Relaxed structures: YAl4BN6

Hydrostatic pressure was applied to YAl4BN6. The atoms and the lattice relaxed at each pressure.

YAl4BN6 (P3m1), at 3 GPa, relaxed in PBE (Quantum ESPRESSO):
{"group": "P3m1", "cell": {"a": 3.13, "c": 15.346}, "sites": [["Al", "1a", 0, 0, 0.8481], ["Al", "1c", "2/3", "1/3", 0.0108], ["Al", "1c", "2/3", "1/3", 0.3015], ["Al", "1c", "2/3", "1/3", 0.6856], ["B", "1a", 0, 0, 0.1684], ["N", "1a", 0, 0, 0.2663], ["N", "1a", 0, 0, 0.6449], ["N", "1a", 0, 0, 0.9718], ["N", "1c", "2/3", "1/3", 0.1356], ["N", "1c", "2/3", "1/3", 0.4238], ["N", "1c", "2/3", "1/3", 0.8092], ["Y", "1a", 0, 0, 0.4941]]}

YAl4BN6 (P3m1), at 6 GPa, relaxed in PBE (Quantum ESPRESSO):
{"group": "P3m1", "cell": {"a": 3.112, "c": 15.282}, "sites": [["Al", "1a", 0, 0, 0.8481], ["Al", "1c", "2/3", "1/3", 0.0108], ["Al", "1c", "2/3", "1/3", 0.3015], ["Al", "1c", "2/3", "1/3", 0.6857], ["B", "1a", 0, 0, 0.1681], ["N", "1a", 0, 0, 0.2662], ["N", "1a", 0, 0, 0.645], ["N", "1a", 0, 0, 0.9717], ["N", "1c", "2/3", "1/3", 0.1355], ["N", "1c", "2/3", "1/3", 0.4237], ["N", "1c", "2/3", "1/3", 0.8093], ["Y", "1a", 0, 0, 0.4945]]}

YAl4BN6 (P3m1), at 12 GPa, relaxed in PBE (Quantum ESPRESSO):
{"group": "P3m1", "cell": {"a": 3.079, "c": 15.167}, "sites": [["Al", "1a", 0, 0, 0.8482], ["Al", "1c", "2/3", "1/3", 0.0107], ["Al", "1c", "2/3", "1/3", 0.3015], ["Al", "1c", "2/3", "1/3", 0.6859], ["B", "1a", 0, 0, 0.1675], ["N", "1a", 0, 0, 0.266], ["N", "1a", 0, 0, 0.6451], ["N", "1a", 0, 0, 0.9717], ["N", "1c", "2/3", "1/3", 0.1353], ["N", "1c", "2/3", "1/3", 0.4236], ["N", "1c", "2/3", "1/3", 0.8093], ["Y", "1a", 0, 0, 0.4951]]}
